Computed properties of Cd2AuGaSe4 (I-42m)

This crystal was derived from Mg2AuGaSe4 (I-42m) by replacing Mg by Cd.

Method
Structure relaxed by r2SCAN in the program VASP. Also run on that structure: the hybrid HSE06 (VASP). Relaxed separately: PBEsol (GPAW) and the machine-learned potential PET-MAD-S 1.6.

Computing times, on virtual CPUs of a shared Intel Xeon server
Method | k-points | One run
r2SCAN (VASP) | 9×9×9 | not given
r2SCAN (GPAW) | 9×9×9 | 7 min on 8 CPUs
PBEsol (GPAW) | 9×9×9 | 2.4 min on 8 CPUs
HLE17 (VASP) | 9×9×9 | not given
HSE06 (VASP) | 5×5×5 | not given
PET-MAD-S 1.6 | n/a | under 1 s on 1 CPU
One run is the wall time to compute the 8-atom cell from scratch, at fixed geometry with those k-points, plus any analysis of its bands, orbitals and charges, which differs between methods.

Structure
The crystal is tetragonal, I-42m (No. 121), with a = 6.031 Å, c = 11.733 Å. Its sites are Cd 4d (0, 1/2, 1/4); Ga 2b (0, 0, 1/2); Se 8i (0.264, 0.264, 0.1158); Au 2a (0, 0, 0). Cd has 4 Se at 2.65 Å; Ga has 4 Se at 2.43 Å; Au has 4 Se at 2.63 Å.

Properties
Band gap (eV): r2SCAN gives 0.23, HSE06 gives 0.79, PBEsol gives 0.00
Formation energy (eV/atom): r2SCAN gives −0.564, PBEsol gives −0.428, PET-MAD-S 1.6 gives −0.571
Volume per atom (Å³): r2SCAN gives 26.67, PBEsol gives 26.14, PET-MAD-S 1.6 gives 26.58

The r2SCAN gap is so narrow that the bands may be crossed or inverted.

Stability
At 0 K, PET-MAD-S 1.6 finds it unstable, with imaginary vibration at the zone centre (down to 35i cm⁻¹).